MgAuF4 (P21/c)

This crystal was modelled from MgAgF4 (P21/c) by replacing Ag by Au.

Method
Our DFT code relaxed the cell in r2SCAN, with our DFT code's soft PAW datasets, plane waves to 500 eV, Gaussian smearing of 0.1 eV. A copy was also relaxed with the hybrid HSE06 (our DFT code), PBEsol (our DFT code) and the machine-learned potential SevenNet-l3i5.

Computing times, on virtual CPUs of a shared AMD EPYC server
Method | k-points | One run
r2SCAN (our DFT code) | 6×6×6 | 73 s on 1 CPU
PBEsol (our DFT code) | 6×6×6 | 42 s on 1 CPU
MS1 (VASP) | 6×6×6 | not given
r2SCAN (our DFT code, second run) | 6×6×6 | 54 s on 1 CPU
HSE06 (our DFT code) | 6×6×6 | 62 s on 6 CPUs
SevenNet-l3i5 | n/a | under 1 s on 1 CPU
One run is the wall time to compute the 12-atom cell from scratch, at fixed geometry with those k-points, plus any analysis of its bands, orbitals and charges, which differs between methods.

HSE06 tends to make a metal's bands too wide and its moments too large, so a GGA is often nearer to measurement. The density of states is a broadened average over interpolated bands, and can be 20% or more from the value at the Fermi level itself.

Structure
The crystal is monoclinic (P21/c). Its primitive cell in extended XYZ format, in Å:
12
Lattice="5.5278 0 0.2442 0 4.9684 0 -1.4258 0 5.3467" pbc="T T T"
F 0.292 0.765 1.973
F 3.81 4.203 3.618
F 4.523 3.249 0.944
F -0.421 1.719 4.647
F 1.088 3.948 4.184
F 3.014 1.02 1.407
F 2.301 1.464 4.081
F 1.801 3.505 1.51
Mg 2.051 0 2.795
Mg 2.764 2.484 0.122
Au 0 0 0
Au -0.713 2.484 2.673

Properties
Property | Method and value
Formation energy (eV/atom) | r2SCAN gives −2.310, HSE06 gives −2.121, PBEsol gives −2.068, SevenNet-l3i5 gives −2.193
Volume per atom (Å³) | r2SCAN gives 12.38, HSE06 gives 12.86, PBEsol gives 12.53, SevenNet-l3i5 gives 13.54
Bulk modulus (GPa) | SevenNet-l3i5 gives 65
Density of states within 0.4 eV of E_F (states/eV per atom) | r2SCAN gives 0.28, HSE06 gives 0.21, PBEsol gives 0.29
Highest phonon at Γ (cm⁻¹) | r2SCAN gives 491, HSE06 gives 489, PBEsol gives 483, SevenNet-l3i5 gives 507

It has no band gap in r2SCAN, and the states at the Fermi level are mainly Au d and F p. It has none in HSE06 either.

Stability
At 0 K, r2SCAN finds it unstable, with imaginary vibration at the zone centre (down to 136i cm⁻¹).